Al2Te2ClBr (Cm)

The starting structure is a calculated one from the Open Quantum Materials Database.

Method
The geometry is from HSE06+D3 (VASP, 450 eV cutoff) under symmetry constraints. Single-point runs followed with MS-PBEl (VASP). Values from r2SCAN+D3(BJ) (our DFT code) and r2SCAN+rVV10+SOC (our DFT code) follow a separate relaxation.

Computing times, on virtual CPUs of a shared Intel Xeon server
Method | k-points | One run
HSE06+D3 (VASP) | 4×3×4 | not given
r2SCAN+D3(BJ) (our DFT code) | 6×4×6 | 1.9 min on 1 CPU
MS-PBEl (VASP) | 6×4×6 | not given
r2SCAN+rVV10+SOC (our DFT code) | 6×4×6 | 1.9 min on 2 CPUs
revM06 (VASP) | 4×2×4 | not given
HSE06+BSE (VASP) | 7×4×7 | not given
One run is the wall time to compute the 6-atom cell from scratch, at fixed geometry with those k-points, plus any analysis of its bands, orbitals and charges, which differs between methods. Semilocal runs correct the energies, forces and stresses of HSE06+D3 (VASP) for a coarse k-mesh, and a single run's time leaves them out. The time of a method with +BSE in its name includes its semilocal bands and screening, but not the run whose gap it borrows.

The formation energy's elemental references include the Br2 molecule. HSE06+D3 (VASP): In tests on layered crystals, this functional mostly had a layer's own lattice within 1%, but put the layers 2 to 3% too far apart. MS-PBEl is a meta-GGA “made simple”, meant for molecules on metals. MS-PBEl typically makes a semiconductor's gap 0.7 eV too narrow. The HSE06+D3 k-mesh is coarse, which can put its gap about 0.05 eV off.

Properties
Property | HSE06+D3 | r2SCAN+D3(BJ) | r2SCAN+rVV10+SOC | MS-PBEl
Band gap (eV) | 3.04 | 2.60 | 2.36 | 2.63
Formation energy (eV/atom) | n/a | −1.019 | −1.020 | n/a
Volume per atom (Å³) | 34.00 | 32.16 | 31.94 | n/a
Harmonic-mean electron mass (m_e) | 0.360 | 0.350 | 0.347 | n/a
Harmonic-mean hole mass (m_e) | 0.47 | 0.47 | 0.52 | 0.51

In HSE06+D3 the gap is indirect; the valence edge is mainly Te p. revM06 typically makes a semiconductor's gap 1.3 eV too wide. The hybrid revM06 in the program VASP disagrees on the band gap, giving 4.45 eV. Excitons were added by the Bethe-Salpeter equation (HSE06+BSE, in VASP), on r2SCAN bands moved rigidly to the gap of HSE06+D3. In tests, such excitons' binding energies lay 10 to 90% above those of published calculations. The ions are held still. In a polar crystal their screening weakens the real binding, at times severalfold if it is well under 1 eV. In HSE06+BSE, the lowest direct exciton's binding energy is 0.92 eV. The binding energy counts from the smallest direct gap, and that exciton is dark or weak.

Stability
At 0 K, rVV10 in our DFT code finds no imaginary vibration at the zone centre.

Structure
data_Al2Te2ClBr
_symmetry_space_group_name_H-M 'Cm'
_symmetry_Int_Tables_number 8
_cell_length_a 15.359
_cell_length_b 4.063
_cell_length_c 6.544
_cell_angle_alpha 90
_cell_angle_beta 92.16
_cell_angle_gamma 90
loop_
_atom_site_label
_atom_site_fract_x
_atom_site_fract_y
_atom_site_fract_z
Al1 0.0067 0 0.0206
Al2 0.3426 0 0.1141
Cl1 0.2447 0 0.3301
Br1 0.1122 0 0.7889
Te1 0.504 0 0.2801
Te2 0.8455 0 0.8547